Relaxed structures: SrSbO3

In SrSbO3, every Sr atom was replaced by Ca or Ba. Each began in the structure of SrSbO3, and the atoms and the lattice relaxed within its symmetry.

SrSbO3 (C2/m), relaxed in rSCAN (VASP):
{"group": "C2/m", "cell": {"a": 10.079, "b": 5.838, "c": 5.913, "beta": 124.95}, "sites": [["O", "4i", 0.2333, 0.5, 0.8227], ["O", "8j", 0.0506, 0.2603, 0.3182], ["Sb", "2a", 0, 0, 0], ["Sb", "2d", 0, 0.5, 0.5], ["Sr", "4i", 0.2475, 0, 0.7352]]}

CaSbO3 (C2/m), unstable to distortion according to a learned potential, relaxed in HSE06 (VASP):
{"group": "C2/m", "cell": {"a": 9.855, "b": 5.786, "c": 5.72, "beta": 124.08}, "sites": [["Ca", "4i", 0.2472, 0, 0.7188], ["O", "4i", 0.2286, 0.5, 0.852], ["O", "8j", 0.0698, 0.2601, 0.3383], ["Sb", "2a", 0, 0, 0], ["Sb", "2d", 0, 0.5, 0.5]]}

CaSbO3 (C2/m), unstable to distortion according to a learned potential, relaxed in LDA (SIESTA):
{"group": "C2/m", "cell": {"a": 9.801, "b": 5.732, "c": 5.723, "beta": 123.69}, "sites": [["Ca", "4i", 0.2464, 0, 0.7163], ["O", "4i", 0.2295, 0.5, 0.8622], ["O", "8j", 0.0781, 0.257, 0.3454], ["Sb", "2a", 0, 0, 0], ["Sb", "2d", 0, 0.5, 0.5]]}

BaSbO3 (C2/m), relaxed in rSCAN (VASP):
{"group": "C2/m", "cell": {"a": 10.358, "b": 5.977, "c": 5.997, "beta": 125.33}, "sites": [["Ba", "4i", 0.2498, 0, 0.7492], ["O", "4i", 0.2365, 0.5, 0.7684], ["O", "8j", 0.0163, 0.2628, 0.2803], ["Sb", "2a", 0, 0, 0], ["Sb", "2d", 0, 0.5, 0.5]]}

CaSbO3 (C2/m), held on the lattice of SrSbO3, relaxed in HSE06 (VASP):
{"group": "C2/m", "cell": {"a": 10.084, "b": 5.851, "c": 5.905, "beta": 124.91}, "sites": [["Ca", "4i", 0.2472, 0, 0.7175], ["O", "4i", 0.2283, 0.5, 0.8488], ["O", "8j", 0.0679, 0.2606, 0.3387], ["Sb", "2a", 0, 0, 0], ["Sb", "2d", 0, 0.5, 0.5]]}

CaSbO3 (C2/m), held on the lattice of SrSbO3, relaxed in PBEsol (VASP):
{"group": "C2/m", "cell": {"a": 10.073, "b": 5.843, "c": 5.909, "beta": 124.9}, "sites": [["Ca", "4i", 0.2475, 0, 0.7164], ["O", "4i", 0.2297, 0.5, 0.8542], ["O", "8j", 0.0709, 0.2592, 0.3405], ["Sb", "2a", 0, 0, 0], ["Sb", "2d", 0, 0.5, 0.5]]}

CaSbO3 (C2/m), held on the lattice of SrSbO3, relaxed in r2SCAN (VASP):
{"group": "C2/m", "cell": {"a": 10.095, "b": 5.848, "c": 5.923, "beta": 124.95}, "sites": [["Ca", "4i", 0.2473, 0, 0.7185], ["O", "4i", 0.2287, 0.5, 0.8496], ["O", "8j", 0.0685, 0.2602, 0.3394], ["Sb", "2a", 0, 0, 0], ["Sb", "2d", 0, 0.5, 0.5]]}

CaSbO3 (C2/m), held on the lattice of SrSbO3, relaxed in LDA (SIESTA):
{"group": "C2/m", "cell": {"a": 10.025, "b": 5.801, "c": 5.917, "beta": 124.66}, "sites": [["Ca", "4i", 0.2472, 0, 0.7142], ["O", "4i", 0.2296, 0.5, 0.861], ["O", "8j", 0.0768, 0.2576, 0.3462], ["Sb", "2a", 0, 0, 0], ["Sb", "2d", 0, 0.5, 0.5]]}
